Fe2Co3Ni3 (Pmmm)

The starting structure is that of Ni3Fe (Pm-3m), with 1/2 of the Ni replaced by Co in one ordered arrangement.

How was it computed?
We optimised the atoms and lattice with plane-wave PBEsol, keeping the symmetry. We then ran r2SCAN on the result. For comparison we relaxed it with the machine-learned potential PET-OMat-S.

Computing times, on virtual CPUs of a shared Intel Xeon (Granite Rapids) server
Method | k-points | One run
PBEsol | 10×10×5 | 45 s on 16 CPUs
r2SCAN | 10×10×5 | 2.6 min on 4 CPUs
PET-OMat-S | n/a | under 1 s on 1 CPU
One run is the wall time to compute the 8-atom cell from scratch, at fixed geometry with those k-points, plus any analysis of its bands, orbitals and charges, which differs between methods.

The density of states is a broadened average over interpolated bands, and can be 20% or more from the value at the Fermi level itself. The spins were started parallel, and another order may lie lower. A review of the runs doubts the density of states, as the average over energy may be far from the value at the Fermi level itself, and can even change the other way.

Where are the atoms?
The crystal is orthorhombic (Pmmm). Its primitive cell in fractional coordinates:
a, b, c = 3.509, 3.486, 6.931 Å; α, β, γ = 90°, 90°, 90°
Fe 0 0 0
Fe 0 0 0.5
Co 0 0.5 0.2483
Co 0.5 0.5 0
Co 0 0.5 0.7517
Ni 0.5 0 0.252
Ni 0.5 0.5 0.5
Ni 0.5 0 0.748

What does the calculation predict?
Property | Method and value
Formation energy (eV/atom) | PBEsol gives −0.039, PET-OMat-S gives −0.046
Bulk modulus (GPa) | PET-OMat-S gives 179
Density of states within 0.4 eV of E_F (states/eV per atom) | PBEsol gives 0.91, r2SCAN gives 0.66

What is known of its stability?
At 0 K, PET-OMat-S finds no imaginary vibration in a supercell of 64 atoms.